Relaxed structures: NbH2

In NbH2, one H atom in 16 was replaced by C or F. All runs used one cell of 24 atoms, in which the atoms and the lattice relaxed.

C substituting for H in NbH2 (Fm-3m), 1 in 16, relaxed in r2SCAN (VASP):
{"group": "F-43m", "cell": {"a": 9.226}, "sites": [["C", "4d", 0.25, 0.25, 0.75], ["H", "4a", 0, 0, 0], ["H", "4b", 0, 0, 0.5], ["H", "4c", 0.25, 0.25, 0.25], ["H", "24f", 0, 0, 0.2476], ["H", "24g", 0.0065, 0.25, 0.25], ["Nb", "16e", 0.1242, 0.1242, 0.1242], ["Nb", "16e", 0.1255, 0.1255, 0.6255]]}

C substituting for H in NbH2 (Fm-3m), 1 in 16, relaxed in PBE (GPAW):
{"group": "F-43m", "cell": {"a": 9.235}, "sites": [["C", "4d", 0.25, 0.25, 0.75], ["H", "4a", 0, 0, 0], ["H", "4b", 0, 0, 0.5], ["H", "4c", 0.25, 0.25, 0.25], ["H", "24f", 0, 0, 0.2478], ["H", "24g", 0.0063, 0.25, 0.25], ["Nb", "16e", 0.1244, 0.1244, 0.1244], ["Nb", "16e", 0.1253, 0.1253, 0.6253]]}

F substituting for H in NbH2 (Fm-3m), 1 in 16, relaxed in r2SCAN (VASP):
{"group": "F-43m", "cell": {"a": 9.234}, "sites": [["F", "4d", 0.25, 0.25, 0.75], ["H", "4a", 0, 0, 0], ["H", "4b", 0, 0, 0.5], ["H", "4c", 0.25, 0.25, 0.25], ["H", "24f", 0, 0, 0.2448], ["H", "24g", 0.0052, 0.25, 0.25], ["Nb", "16e", 0.1111, 0.1111, 0.6111], ["Nb", "16e", 0.1255, 0.1255, 0.1255]]}

F substituting for H in NbH2 (Fm-3m), 1 in 16, relaxed in PBE (GPAW):
{"group": "F-43m", "cell": {"a": 9.244}, "sites": [["F", "4d", 0.25, 0.25, 0.75], ["H", "4a", 0, 0, 0], ["H", "4b", 0, 0, 0.5], ["H", "4c", 0.25, 0.25, 0.25], ["H", "24f", 0, 0, 0.2458], ["H", "24g", 0.0046, 0.25, 0.25], ["Nb", "16e", 0.1119, 0.1119, 0.6119], ["Nb", "16e", 0.1257, 0.1257, 0.1257]]}
